Relaxed structures: Co3NiSi8

A uniaxial stress strained Co3NiSi8 along [001]. Positive strain is tensile. The atoms and the rest of the lattice relaxed, so that the only stress is the imposed one.

Co3NiSi8 (Pm-3m), +0.8% uniaxial strain along [001], relaxed in PBE (GPAW):
{"group": "P4/mmm", "cell": {"a": 5.365, "c": 5.425}, "sites": [["Co", "1d", 0.5, 0.5, 0.5], ["Co", "2f", 0, 0.5, 0], ["Ni", "1b", 0, 0, 0.5], ["Si", "8r", 0.2519, 0.2519, 0.2479]]}

Co3NiSi8 (Pm-3m), +1.6% uniaxial strain along [001], relaxed in PBE (GPAW):
{"group": "P4/mmm", "cell": {"a": 5.348, "c": 5.468}, "sites": [["Co", "1d", 0.5, 0.5, 0.5], ["Co", "2f", 0, 0.5, 0], ["Ni", "1b", 0, 0, 0.5], ["Si", "8r", 0.2519, 0.2519, 0.2478]]}

Co3NiSi8 (Pm-3m), +2.4% uniaxial strain along [001], relaxed in PBE (GPAW):
{"group": "P4/mmm", "cell": {"a": 5.331, "c": 5.511}, "sites": [["Co", "1d", 0.5, 0.5, 0.5], ["Co", "2f", 0, 0.5, 0], ["Ni", "1b", 0, 0, 0.5], ["Si", "8r", 0.2519, 0.2519, 0.2477]]}

Co3NiSi8 (Pm-3m), +2.4% uniaxial strain along [001], other dimensions held, relaxed in PBE (GPAW):
{"group": "P4/mmm", "cell": {"a": 5.382, "c": 5.511}, "sites": [["Co", "1d", 0.5, 0.5, 0.5], ["Co", "2f", 0, 0.5, 0], ["Ni", "1b", 0, 0, 0.5], ["Si", "8r", 0.252, 0.252, 0.2477]]}
